Hexagonal SrCu2Ga3 from first principles

SrCu2Ga3 was built from SrPd2Ga3 (P6/mmm) by replacing Pd by Cu.

We optimised the atoms and lattice with plane-wave r2SCAN in our DFT code, keeping the symmetry. For comparison we relaxed it with PBEsol (our DFT code).

Computing times, on virtual CPUs of a shared AMD EPYC server
Method | k-points | One run
r2SCAN (our DFT code) | 9×9×10 | 46 s on 1 CPU
PBEsol (our DFT code) | 9×9×10 | 28 s on 1 CPU
r2SCAN+rVV10 (VASP) | 9×9×10 | not given
HSE06 (our DFT code) | 7×7×8 | 36 s on 6 CPUs
HSEsol (our DFT code) | 7×7×8 | 32 s on 6 CPUs
One run is the wall time to compute the 6-atom cell from scratch, at fixed geometry with those k-points, plus any analysis of its bands, orbitals and charges, which differs between methods.

The plasma energy is the unscreened one, from the bands' slopes on the Fermi surface, which was sampled on a fine grid of its own, and not on the k-mesh. It is not the plasmon's energy, which is shifted by transitions between bands. Among metals that have been measured, Drude fits to optical data mostly come within 10% of such values for simple and noble metals. They are up to about 40% lower for transition metals and their compounds, and lower still for strongly correlated ones. The mean over directions is a root mean square. The resistivity is only the part that phonons cause in a perfect, ordered crystal, by the Boltzmann equation with harmonic phonons and no thermal expansion. In tests, half of 74 compounds measured 1.1 to 2 times r2SCAN's value, or 1.2 to 2.1 times PBEsol's, in part from their defects. A quarter measured more, carbides often several times as much, and a few about a third less than was computed. The mean over directions is the inverse of the mean conductivity, and is near a polycrystal's value.

The crystal is hexagonal (P6/mmm). Its primitive cell in POSCAR format:
SrCu2Ga3
1.0
5.4625 0 0
-2.7313 4.7307 0
0 0 4.0724
Ga Sr Cu
3 1 2
Direct
0.5 0 0.5
0.5 0.5 0.5
0 0.5 0.5
0 0 0
0.3333 0.6667 0
0.6667 0.3333 0

Formation energy (eV/atom): r2SCAN gives −0.329, PBEsol gives −0.326
Volume per atom (Å³): r2SCAN gives 17.54, PBEsol gives 17.20
Resistivity from phonons at 300 K (mean over directions), in μΩ cm: r2SCAN gives 11.8, PBEsol gives 11.5
Drude plasma energy (mean over directions), in eV: r2SCAN gives 6.10, PBEsol gives 6.02

It has no band gap in r2SCAN. It has none in HSE06 or HSEsol either.

At 0 K, r2SCAN finds no imaginary vibration in a supercell of 72 atoms.